Relaxed structures: PdCu2In

In PdCu2In, one Cu atom in 16 was replaced by Fe, Co or Pt. All runs used one cell of 32 atoms, in which the atoms and the lattice relaxed.

PdCu2In (P4/mmm), relaxed in PBEsol (our DFT code):
{"group": "P4/mmm", "cell": {"a": 3.872, "c": 3.815}, "sites": [["Cu", "2e", 0, 0.5, 0.5], ["In", "1c", 0.5, 0.5, 0], ["Pd", "1a", 0, 0, 0]]}

PdCu2In (P4/mmm), relaxed in GAM (VASP):
{"group": "P4/mmm", "cell": {"a": 3.975, "c": 3.983}, "sites": [["Cu", "2e", 0, 0.5, 0.5], ["In", "1c", 0.5, 0.5, 0], ["Pd", "1a", 0, 0, 0]]}

PdCu2In (P4/mmm), relaxed in HSE06 (our DFT code):
{"group": "P4/mmm", "cell": {"a": 3.886, "c": 3.948}, "sites": [["Cu", "2e", 0, 0.5, 0.5], ["In", "1c", 0.5, 0.5, 0], ["Pd", "1a", 0, 0, 0]]}

Fe substituting for Cu in PdCu2In (P4/mmm), 1 in 16, spin-polarized, relaxed in r2SCAN (our DFT code):
{"group": "Immm", "cell": {"a": 7.785, "b": 7.789, "c": 15.402}, "sites": [["Cu", "2a", 0, 0, 0], ["Cu", "2b", 0, 0.5, 0.5], ["Cu", "2c", 0, 0, 0.5], ["Cu", "4i", 0, 0, 0.2505], ["Cu", "4j", 0, 0.5, 0.2491], ["Cu", "8k", 0.25, 0.25, 0.25], ["Cu", "8n", 0.2483, 0.2507, 0.5], ["Fe", "2d", 0, 0.5, 0], ["In", "8m", 0.2485, 0, 0.3749], ["In", "8m", 0.2498, 0, 0.1252], ["Pd", "8l", 0, 0.2496, 0.1243], ["Pd", "8l", 0, 0.2514, 0.3744]]}

Fe substituting for Cu in PdCu2In (P4/mmm), 1 in 16, spin-polarized, relaxed in PBEsol (our DFT code):
{"group": "Immm", "cell": {"a": 7.75, "b": 7.751, "c": 15.236}, "sites": [["Cu", "2b", 0, 0.5, 0.5], ["Cu", "2c", 0, 0, 0.5], ["Cu", "2d", 0, 0.5, 0], ["Cu", "4i", 0, 0, 0.2495], ["Cu", "4j", 0, 0.5, 0.249], ["Cu", "8k", 0.25, 0.25, 0.25], ["Cu", "8n", 0.2499, 0.2487, 0], ["Fe", "2a", 0, 0, 0], ["In", "8l", 0, 0.2497, 0.3749], ["In", "8l", 0, 0.2497, 0.1243], ["Pd", "8m", 0.2491, 0.5, 0.3749], ["Pd", "8m", 0.2498, 0, 0.3748]]}

Fe substituting for Cu in PdCu2In (P4/mmm), 1 in 16, spin-polarized, relaxed in GAM (VASP):
{"group": "Immm", "cell": {"a": 7.92, "b": 7.979, "c": 15.949}, "sites": [["Cu", "2b", 0, 0.5, 0.5], ["Cu", "2c", 0, 0, 0.5], ["Cu", "2d", 0, 0.5, 0], ["Cu", "4i", 0, 0, 0.2493], ["Cu", "4j", 0, 0.5, 0.2498], ["Cu", "8k", 0.25, 0.25, 0.25], ["Cu", "8n", 0.2495, 0.2502, 0], ["Fe", "2a", 0, 0, 0], ["In", "8l", 0, 0.2505, 0.3751], ["In", "8l", 0, 0.2518, 0.1251], ["Pd", "8m", 0.2486, 0, 0.3747], ["Pd", "8m", 0.2494, 0, 0.1244]]}

Fe substituting for Cu in PdCu2In (P4/mmm), 1 in 16, spin-polarized, relaxed in HSE06 (our DFT code):
{"group": "Immm", "cell": {"a": 7.679, "b": 7.817, "c": 15.98}, "sites": [["Cu", "2a", 0, 0, 0], ["Cu", "2c", 0, 0, 0.5], ["Cu", "2d", 0, 0.5, 0], ["Cu", "4i", 0, 0, 0.25], ["Cu", "4j", 0, 0.5, 0.2514], ["Cu", "8k", 0.25, 0.25, 0.25], ["Cu", "8n", 0.2494, 0.2547, 0], ["Fe", "2b", 0, 0.5, 0.5], ["In", "8l", 0, 0.2445, 0.3741], ["In", "8l", 0, 0.2472, 0.1253], ["Pd", "8m", 0.2447, 0.5, 0.126], ["Pd", "8m", 0.2472, 0.5, 0.3767]]}

Co substituting for Cu in PdCu2In (P4/mmm), 1 in 16, spin-polarized, relaxed in r2SCAN (our DFT code):
{"group": "Immm", "cell": {"a": 7.766, "b": 7.772, "c": 15.438}, "sites": [["Co", "2d", 0, 0.5, 0], ["Cu", "2a", 0, 0, 0], ["Cu", "2b", 0, 0.5, 0.5], ["Cu", "2c", 0, 0, 0.5], ["Cu", "4i", 0, 0, 0.2504], ["Cu", "4j", 0, 0.5, 0.2496], ["Cu", "8k", 0.25, 0.25, 0.25], ["Cu", "8n", 0.2492, 0.2512, 0], ["In", "8m", 0.2494, 0, 0.3754], ["In", "8m", 0.2496, 0, 0.1248], ["Pd", "8l", 0, 0.2499, 0.1254], ["Pd", "8l", 0, 0.251, 0.3746]]}

Co substituting for Cu in PdCu2In (P4/mmm), 1 in 16, spin-polarized, relaxed in PBEsol (our DFT code):
{"group": "Immm", "cell": {"a": 7.722, "b": 7.76, "c": 15.204}, "sites": [["Co", "2a", 0, 0, 0], ["Cu", "2b", 0, 0.5, 0.5], ["Cu", "2c", 0, 0, 0.5], ["Cu", "2d", 0, 0.5, 0], ["Cu", "4i", 0, 0, 0.2498], ["Cu", "4j", 0, 0.5, 0.2523], ["Cu", "8k", 0.25, 0.25, 0.25], ["Cu", "8n", 0.2448, 0.2502, 0], ["In", "8m", 0.245, 0, 0.1225], ["In", "8m", 0.2483, 0, 0.3748], ["Pd", "8l", 0, 0.2519, 0.3753], ["Pd", "8l", 0, 0.2538, 0.1264]]}

Co substituting for Cu in PdCu2In (P4/mmm), 1 in 16, spin-polarized, relaxed in GAM (VASP):
{"group": "Immm", "cell": {"a": 7.903, "b": 7.966, "c": 15.937}, "sites": [["Co", "2d", 0, 0.5, 0], ["Cu", "2a", 0, 0, 0], ["Cu", "2b", 0, 0.5, 0.5], ["Cu", "2c", 0, 0, 0.5], ["Cu", "4i", 0, 0, 0.2513], ["Cu", "4j", 0, 0.5, 0.2495], ["Cu", "8k", 0.25, 0.25, 0.25], ["Cu", "8n", 0.2475, 0.2504, 0], ["In", "8m", 0.2465, 0.5, 0.1233], ["In", "8m", 0.2486, 0.5, 0.3749], ["Pd", "8l", 0, 0.2471, 0.1253], ["Pd", "8l", 0, 0.2484, 0.3751]]}

Co substituting for Cu in PdCu2In (P4/mmm), 1 in 16, spin-polarized, relaxed in HSE06 (our DFT code):
{"group": "Immm", "cell": {"a": 7.666, "b": 7.809, "c": 15.976}, "sites": [["Co", "2a", 0, 0, 0], ["Cu", "2b", 0, 0.5, 0.5], ["Cu", "2c", 0, 0, 0.5], ["Cu", "2d", 0, 0.5, 0], ["Cu", "4i", 0, 0, 0.2501], ["Cu", "4j", 0, 0.5, 0.2521], ["Cu", "8k", 0.25, 0.25, 0.25], ["Cu", "8n", 0.2471, 0.2483, 0], ["In", "8m", 0.247, 0, 0.1247], ["In", "8m", 0.2477, 0, 0.3752], ["Pd", "8l", 0, 0.2513, 0.3756], ["Pd", "8l", 0, 0.2556, 0.1274]]}

Pt substituting for Cu in PdCu2In (P4/mmm), 1 in 16, relaxed in r2SCAN (our DFT code):
{"group": "Immm", "cell": {"a": 7.759, "b": 7.78, "c": 15.56}, "sites": [["Cu", "2a", 0, 0, 0], ["Cu", "2b", 0, 0.5, 0.5], ["Cu", "2c", 0, 0, 0.5], ["Cu", "4i", 0, 0, 0.2513], ["Cu", "4j", 0, 0.5, 0.2507], ["Cu", "8k", 0.25, 0.25, 0.25], ["Cu", "8n", 0.2483, 0.2475, 0], ["In", "8m", 0.2468, 0.5, 0.3751], ["In", "8m", 0.2478, 0.5, 0.1257], ["Pd", "8l", 0, 0.2421, 0.129], ["Pd", "8l", 0, 0.2473, 0.3753], ["Pt", "2d", 0, 0.5, 0]]}

Pt substituting for Cu in PdCu2In (P4/mmm), 1 in 16, relaxed in PBEsol (our DFT code):
{"group": "Immm", "cell": {"a": 7.748, "b": 7.752, "c": 15.356}, "sites": [["Cu", "2b", 0, 0.5, 0.5], ["Cu", "2c", 0, 0, 0.5], ["Cu", "2d", 0, 0.5, 0], ["Cu", "4i", 0, 0, 0.2506], ["Cu", "4j", 0, 0.5, 0.2488], ["Cu", "8k", 0.25, 0.25, 0.25], ["Cu", "8n", 0.2481, 0.252, 0.5], ["In", "8l", 0, 0.2475, 0.3751], ["In", "8l", 0, 0.2488, 0.1259], ["Pd", "8m", 0.243, 0.5, 0.3711], ["Pd", "8m", 0.2482, 0.5, 0.1248], ["Pt", "2a", 0, 0, 0]]}

Pt substituting for Cu in PdCu2In (P4/mmm), 1 in 16, relaxed in GAM (VASP):
{"group": "Immm", "cell": {"a": 7.91, "b": 7.967, "c": 16.065}, "sites": [["Cu", "2b", 0, 0.5, 0.5], ["Cu", "2c", 0, 0, 0.5], ["Cu", "2d", 0, 0.5, 0], ["Cu", "4i", 0, 0, 0.25], ["Cu", "4j", 0, 0.5, 0.251], ["Cu", "8k", 0.25, 0.25, 0.25], ["Cu", "8n", 0.2487, 0.2517, 0], ["In", "8m", 0.247, 0, 0.3748], ["In", "8m", 0.2471, 0, 0.1251], ["Pd", "8l", 0, 0.2525, 0.375], ["Pd", "8l", 0, 0.2568, 0.1277], ["Pt", "2a", 0, 0, 0]]}

Pt substituting for Cu in PdCu2In (P4/mmm), 1 in 16, relaxed in HSE06 (our DFT code):
{"group": "Immm", "cell": {"a": 7.745, "b": 7.77, "c": 15.951}, "sites": [["Cu", "2a", 0, 0, 0], ["Cu", "2b", 0, 0.5, 0.5], ["Cu", "2c", 0, 0, 0.5], ["Cu", "4i", 0, 0, 0.2513], ["Cu", "4j", 0, 0.5, 0.2503], ["Cu", "8k", 0.25, 0.25, 0.25], ["Cu", "8n", 0.2482, 0.2473, 0], ["In", "8m", 0.2445, 0.5, 0.3749], ["In", "8m", 0.2445, 0.5, 0.1248], ["Pd", "8l", 0, 0.2397, 0.1282], ["Pd", "8l", 0, 0.2443, 0.3751], ["Pt", "2d", 0, 0.5, 0]]}
